Relaxed structures: AgSbTe2

The crystal structure of AgSbTe2 was changed from Amm2 to R-3m or Cmmm. The composition was held, and the atoms and the lattice relaxed within each structure's symmetry.

AgSbTe2 (Amm2), relaxed in SOGGA (VASP):
{"group": "Amm2", "cell": {"a": 4.194, "b": 5.882, "c": 8.45}, "sites": [["Ag", "2a", 0, 0, 0.0023], ["Sb", "2b", 0.5, 0, 0.7756], ["Te", "2a", 0, 0, 0.5138], ["Te", "2b", 0.5, 0, 0.2213]]}

AgSbTe2 (Amm2), relaxed in WC (SIESTA):
{"group": "Amm2", "cell": {"a": 4.26, "b": 5.917, "c": 8.526}, "sites": [["Ag", "2a", 0, 0, 0.0014], ["Sb", "2b", 0.5, 0, 0.779], ["Te", "2a", 0, 0, 0.5153], ["Te", "2b", 0.5, 0, 0.2172]]}

AgSbTe2 (R-3m), relaxed in WC (SIESTA):
{"group": "R-3m", "cell": {"a": 4.323, "c": 20.134}, "sites": [["Ag", "3a", 0, 0, 0], ["Sb", "3b", 0, 0, 0.5], ["Te", "6c", 0, 0, 0.2576]]}

AgSbTe2 (Cmmm), relaxed in SOGGA (VASP):
{"group": "Cmmm", "cell": {"a": 5.936, "b": 8.291, "c": 4.251}, "sites": [["Ag", "2a", 0, 0, 0], ["Sb", "2b", 0, 0.5, 0], ["Te", "4j", 0, 0.236, 0.5]]}

AgSbTe2 (Cmmm), relaxed in WC (SIESTA):
{"group": "Cmmm", "cell": {"a": 6.007, "b": 8.325, "c": 4.304}, "sites": [["Ag", "2a", 0, 0, 0], ["Sb", "2b", 0, 0.5, 0], ["Te", "4j", 0, 0.234, 0.5]]}
